Relaxed structures: SnGe4Se5

A uniaxial stress strained SnGe4Se5 along [001]. Positive strain is tensile. Indices refer to the conventional cell of the ordered crystal (Immm). On the cubic axes of the simpler crystal in which Ge and Sn aren't told apart, [001] is of the type <110>. The atoms and the rest of the lattice relaxed, so that the only stress is the imposed one.

SnGe4Se5 (Immm), unstable to distortion according to a learned potential, relaxed in SOGGA11 (VASP):
{"group": "Immm", "cell": {"a": 3.937, "b": 5.59, "c": 19.757}, "sites": [["Ge", "4i", 0, 0, 0.203], ["Ge", "4i", 0, 0, 0.3981], ["Se", "2d", 0, 0.5, 0], ["Se", "4j", 0, 0.5, 0.1984], ["Se", "4j", 0, 0.5, 0.3923], ["Sn", "2a", 0, 0, 0]]}

SnGe4Se5 (Immm), -2% uniaxial strain along [001], relaxed in r2SCAN (VASP):
{"group": "Immm", "cell": {"a": 4.061, "b": 5.714, "c": 19.813}, "sites": [["Ge", "4i", 0, 0, 0.2017], ["Ge", "4i", 0, 0, 0.3976], ["Se", "2d", 0, 0.5, 0], ["Se", "4j", 0, 0.5, 0.198], ["Se", "4j", 0, 0.5, 0.3928], ["Sn", "2a", 0, 0, 0]]}

SnGe4Se5 (Immm), -2% uniaxial strain along [001], relaxed in PBEsol (VASP):
{"group": "Immm", "cell": {"a": 4.025, "b": 5.655, "c": 19.595}, "sites": [["Ge", "4i", 0, 0, 0.2024], ["Ge", "4i", 0, 0, 0.3982], ["Se", "2d", 0, 0.5, 0], ["Se", "4j", 0, 0.5, 0.1981], ["Se", "4j", 0, 0.5, 0.3927], ["Sn", "2a", 0, 0, 0]]}

SnGe4Se5 (Immm), -2% uniaxial strain along [001], relaxed in SOGGA11 (VASP):
{"group": "Immm", "cell": {"a": 3.987, "b": 5.59, "c": 19.367}, "sites": [["Ge", "4i", 0, 0, 0.2032], ["Ge", "4i", 0, 0, 0.3983], ["Se", "2d", 0, 0.5, 0], ["Se", "4j", 0, 0.5, 0.1983], ["Se", "4j", 0, 0.5, 0.3924], ["Sn", "2a", 0, 0, 0]]}

SnGe4Se5 (Immm), -1% uniaxial strain along [001], relaxed in r2SCAN (VASP):
{"group": "Immm", "cell": {"a": 4.04, "b": 5.712, "c": 20.015}, "sites": [["Ge", "4i", 0, 0, 0.2016], ["Ge", "4i", 0, 0, 0.3975], ["Se", "2d", 0, 0.5, 0], ["Se", "4j", 0, 0.5, 0.1979], ["Se", "4j", 0, 0.5, 0.3926], ["Sn", "2a", 0, 0, 0]]}

SnGe4Se5 (Immm), -1% uniaxial strain along [001], relaxed in PBEsol (VASP):
{"group": "Immm", "cell": {"a": 4.003, "b": 5.655, "c": 19.795}, "sites": [["Ge", "4i", 0, 0, 0.2023], ["Ge", "4i", 0, 0, 0.3981], ["Se", "2d", 0, 0.5, 0], ["Se", "4j", 0, 0.5, 0.1981], ["Se", "4j", 0, 0.5, 0.3926], ["Sn", "2a", 0, 0, 0]]}

SnGe4Se5 (Immm), -1% uniaxial strain along [001], relaxed in SOGGA11 (VASP):
{"group": "Immm", "cell": {"a": 3.96, "b": 5.589, "c": 19.564}, "sites": [["Ge", "4i", 0, 0, 0.2031], ["Ge", "4i", 0, 0, 0.3984], ["Se", "2d", 0, 0.5, 0], ["Se", "4j", 0, 0.5, 0.1983], ["Se", "4j", 0, 0.5, 0.3924], ["Sn", "2a", 0, 0, 0]]}

SnGe4Se5 (Immm), +1% uniaxial strain along [001], relaxed in r2SCAN (VASP):
{"group": "Immm", "cell": {"a": 4.003, "b": 5.709, "c": 20.419}, "sites": [["Ge", "4i", 0, 0, 0.2009], ["Ge", "4i", 0, 0, 0.3969], ["Se", "2d", 0, 0.5, 0], ["Se", "4j", 0, 0.5, 0.1976], ["Se", "4j", 0, 0.5, 0.3923], ["Sn", "2a", 0, 0, 0]]}

SnGe4Se5 (Immm), +1% uniaxial strain along [001], relaxed in PBEsol (VASP):
{"group": "Immm", "cell": {"a": 3.961, "b": 5.653, "c": 20.195}, "sites": [["Ge", "4i", 0, 0, 0.202], ["Ge", "4i", 0, 0, 0.3977], ["Se", "2d", 0, 0.5, 0], ["Se", "4j", 0, 0.5, 0.198], ["Se", "4j", 0, 0.5, 0.3924], ["Sn", "2a", 0, 0, 0]]}

SnGe4Se5 (Immm), +1% uniaxial strain along [001], relaxed in SOGGA11 (VASP):
{"group": "Immm", "cell": {"a": 3.905, "b": 5.59, "c": 19.959}, "sites": [["Ge", "4i", 0, 0, 0.203], ["Ge", "4i", 0, 0, 0.3982], ["Se", "2d", 0, 0.5, 0], ["Se", "4j", 0, 0.5, 0.1983], ["Se", "4j", 0, 0.5, 0.3923], ["Sn", "2a", 0, 0, 0]]}

SnGe4Se5 (Immm), +2% uniaxial strain along [001], relaxed in r2SCAN (VASP):
{"group": "Immm", "cell": {"a": 3.986, "b": 5.708, "c": 20.621}, "sites": [["Ge", "4i", 0, 0, 0.2006], ["Ge", "4i", 0, 0, 0.3966], ["Se", "2d", 0, 0.5, 0], ["Se", "4j", 0, 0.5, 0.1974], ["Se", "4j", 0, 0.5, 0.3921], ["Sn", "2a", 0, 0, 0]]}

SnGe4Se5 (Immm), +2% uniaxial strain along [001], relaxed in PBEsol (VASP):
{"group": "Immm", "cell": {"a": 3.941, "b": 5.652, "c": 20.395}, "sites": [["Ge", "4i", 0, 0, 0.2018], ["Ge", "4i", 0, 0, 0.3975], ["Se", "2d", 0, 0.5, 0], ["Se", "4j", 0, 0.5, 0.198], ["Se", "4j", 0, 0.5, 0.3923], ["Sn", "2a", 0, 0, 0]]}

SnGe4Se5 (Immm), +2% uniaxial strain along [001], relaxed in SOGGA11 (VASP):
{"group": "Immm", "cell": {"a": 3.88, "b": 5.59, "c": 20.157}, "sites": [["Ge", "4i", 0, 0, 0.203], ["Ge", "4i", 0, 0, 0.3982], ["Se", "2d", 0, 0.5, 0], ["Se", "4j", 0, 0.5, 0.1984], ["Se", "4j", 0, 0.5, 0.3922], ["Sn", "2a", 0, 0, 0]]}

SnGe4Se5 (Immm), +2% uniaxial strain along [001], other dimensions held, relaxed in r2SCAN (VASP):
{"group": "Immm", "cell": {"a": 4.022, "b": 5.712, "c": 20.621}, "sites": [["Ge", "4i", 0, 0, 0.2004], ["Ge", "4i", 0, 0, 0.3965], ["Se", "2d", 0, 0.5, 0], ["Se", "4j", 0, 0.5, 0.1973], ["Se", "4j", 0, 0.5, 0.3921], ["Sn", "2a", 0, 0, 0]]}

SnGe4Se5 (Immm), +2% uniaxial strain along [001], other dimensions held, relaxed in PBEsol (VASP):
{"group": "Immm", "cell": {"a": 3.981, "b": 5.654, "c": 20.395}, "sites": [["Ge", "4i", 0, 0, 0.2016], ["Ge", "4i", 0, 0, 0.3974], ["Se", "2d", 0, 0.5, 0], ["Se", "4j", 0, 0.5, 0.1979], ["Se", "4j", 0, 0.5, 0.3923], ["Sn", "2a", 0, 0, 0]]}

SnGe4Se5 (Immm), +2% uniaxial strain along [001], other dimensions held, relaxed in SOGGA11 (VASP):
{"group": "Immm", "cell": {"a": 3.936, "b": 5.588, "c": 20.157}, "sites": [["Ge", "4i", 0, 0, 0.2028], ["Ge", "4i", 0, 0, 0.3979], ["Se", "2d", 0, 0.5, 0], ["Se", "4j", 0, 0.5, 0.1984], ["Se", "4j", 0, 0.5, 0.3922], ["Sn", "2a", 0, 0, 0]]}
